Relaxed structures: W2SeTe3

In W2SeTe3, one Se atom in 8 was replaced by P or As. All runs used one cell of 48 atoms, in which the atoms and the lattice relaxed.

W2SeTe3 (P-3m1), relaxed in r2SCAN+rVV10:
{"group": "P-3m1", "cell": {"a": 3.476, "c": 27.924}, "sites": [["Se", "2d", "1/3", "2/3", 0.9428], ["Te", "2d", "1/3", "2/3", 0.3063], ["Te", "2d", "1/3", "2/3", 0.437], ["Te", "2d", "1/3", "2/3", 0.8201], ["W", "2d", "1/3", "2/3", 0.1142], ["W", "2d", "1/3", "2/3", 0.6283]]}

W2SeTe3 (P-3m1), relaxed in rVV10:
{"group": "P-3m1", "cell": {"a": 3.534, "c": 27.998}, "sites": [["Se", "2d", "1/3", "2/3", 0.0561], ["Te", "2d", "1/3", "2/3", 0.1806], ["Te", "2d", "1/3", "2/3", 0.5622], ["Te", "2d", "1/3", "2/3", 0.6947], ["W", "2d", "1/3", "2/3", 0.3715], ["W", "2d", "1/3", "2/3", 0.8861]]}

P substituting for Se in W2SeTe3 (P-3m1), 1 in 8, spin-polarized, relaxed in r2SCAN+rVV10:
{"group": "P3m1", "cell": {"a": 6.958, "c": 27.798}, "sites": [["P", "1a", 0, 0, 0.0624], ["Se", "1b", "1/3", "2/3", 0.9444], ["Se", "3d", 0.332, 0.166, 0.9445], ["Se", "3d", 0.5004, 0.0008, 0.0556], ["Te", "1a", 0, 0, 0.1798], ["Te", "1a", 0, 0, 0.5631], ["Te", "1a", 0, 0, 0.6943], ["Te", "1b", "1/3", "2/3", 0.3054], ["Te", "1b", "1/3", "2/3", 0.4366], ["Te", "1b", "1/3", "2/3", 0.8215], ["Te", "3d", 0, 0.5, 0.6943], ["Te", "3d", 0.0013, 0.5007, 0.1781], ["Te", "3d", 0.3333, 0.1666, 0.4366], ["Te", "3d", 0.3335, 0.1668, 0.3054], ["Te", "3d", 0.3337, 0.1668, 0.8213], ["Te", "3d", 0.5, 0, 0.5631], ["W", "1a", 0, 0, 0.371], ["W", "1a", 0, 0, 0.8871], ["W", "1b", "1/3", "2/3", 0.112], ["W", "1b", "1/3", "2/3", 0.6287], ["W", "3d", 0.0001, 0.5001, 0.371], ["W", "3d", 0.3282, 0.1641, 0.112], ["W", "3d", 0.3333, "1/6", 0.6287], ["W", "3d", 0.5002, 0.0004, 0.8874]]}

P substituting for Se in W2SeTe3 (P-3m1), 1 in 8, spin-polarized, relaxed in rVV10:
{"group": "P3m1", "cell": {"a": 7.073, "c": 27.899}, "sites": [["P", "1a", 0, 0, 0.062], ["Se", "1b", "1/3", "2/3", 0.9451], ["Se", "3d", 0.3319, 0.166, 0.9452], ["Se", "3d", 0.5004, 0.0009, 0.0548], ["Te", "1a", 0, 0, 0.181], ["Te", "1a", 0, 0, 0.5623], ["Te", "1a", 0, 0, 0.6953], ["Te", "1b", "1/3", "2/3", 0.3044], ["Te", "1b", "1/3", "2/3", 0.4374], ["Te", "1b", "1/3", "2/3", 0.8205], ["Te", "3d", 0, 0.5, 0.6953], ["Te", "3d", 0.0011, 0.5006, 0.179], ["Te", "3d", 0.3333, 0.1666, 0.4374], ["Te", "3d", 0.3335, 0.1668, 0.3044], ["Te", "3d", 0.3337, 0.1668, 0.8203], ["Te", "3d", 0.5, 0, 0.5623], ["W", "1a", 0, 0, 0.3709], ["W", "1a", 0, 0, 0.887], ["W", "1b", "1/3", "2/3", 0.112], ["W", "1b", "1/3", "2/3", 0.6288], ["W", "3d", 0.0002, 0.5001, 0.3709], ["W", "3d", 0.3272, 0.1636, 0.112], ["W", "3d", 0.3333, 0.1667, 0.6288], ["W", "3d", 0.5002, 0.0005, 0.8873]]}

As substituting for Se in W2SeTe3 (P-3m1), 1 in 8, spin-polarized, relaxed in r2SCAN+rVV10:
{"group": "P3m1", "cell": {"a": 6.964, "c": 27.801}, "sites": [["As", "1a", 0, 0, 0.0572], ["Se", "1b", "1/3", "2/3", 0.9442], ["Se", "3d", 0.3322, 0.1661, 0.9443], ["Se", "3d", 0.5001, 0.0002, 0.0561], ["Te", "1a", 0, 0, 0.1786], ["Te", "1a", 0, 0, 0.5632], ["Te", "1a", 0, 0, 0.6943], ["Te", "1b", "1/3", "2/3", 0.3055], ["Te", "1b", "1/3", "2/3", 0.4366], ["Te", "1b", "1/3", "2/3", 0.8214], ["Te", "3d", 0, 0.5, 0.6943], ["Te", "3d", 0.0014, 0.5007, 0.1789], ["Te", "3d", 0.3333, 0.1666, 0.4366], ["Te", "3d", 0.3334, 0.1667, 0.3055], ["Te", "3d", 0.3337, 0.1668, 0.8212], ["Te", "3d", 0.5, 0, 0.5632], ["W", "1a", 0, 0, 0.3711], ["W", "1a", 0, 0, 0.887], ["W", "1b", "1/3", "2/3", 0.1126], ["W", "1b", "1/3", "2/3", 0.6288], ["W", "3d", 0, 0.5, 0.3711], ["W", "3d", 0.3333, 0.1667, 0.6288], ["W", "3d", 0.3334, 0.1667, 0.1126], ["W", "3d", 0.5002, 0.0003, 0.8873]]}

As substituting for Se in W2SeTe3 (P-3m1), 1 in 8, spin-polarized, relaxed in rVV10:
{"group": "P3m1", "cell": {"a": 7.079, "c": 27.909}, "sites": [["As", "1a", 0, 0, 0.0563], ["Se", "1b", "1/3", "2/3", 0.9448], ["Se", "3d", 0.3321, 0.166, 0.9449], ["Se", "3d", 0.5001, 0.0002, 0.0554], ["Te", "1a", 0, 0, 0.1796], ["Te", "1a", 0, 0, 0.5623], ["Te", "1a", 0, 0, 0.6952], ["Te", "1b", "1/3", "2/3", 0.3048], ["Te", "1b", "1/3", "2/3", 0.4376], ["Te", "1b", "1/3", "2/3", 0.8204], ["Te", "3d", 0, 0.5, 0.6952], ["Te", "3d", 0.0013, 0.5007, 0.1798], ["Te", "3d", 0.3333, 0.1666, 0.4376], ["Te", "3d", 0.3334, 0.1667, 0.3047], ["Te", "3d", 0.3337, 0.1668, 0.8202], ["Te", "3d", 0.5, 0, 0.5623], ["W", "1a", 0, 0, 0.3711], ["W", "1a", 0, 0, 0.8868], ["W", "1b", "1/3", "2/3", 0.1127], ["W", "1b", "1/3", "2/3", 0.6288], ["W", "3d", 0.333, 0.1665, 0.1127], ["W", "3d", 0.3333, 0.1667, 0.6288], ["W", "3d", 0.5, 0, 0.3712], ["W", "3d", 0.5002, 0.0004, 0.8871]]}
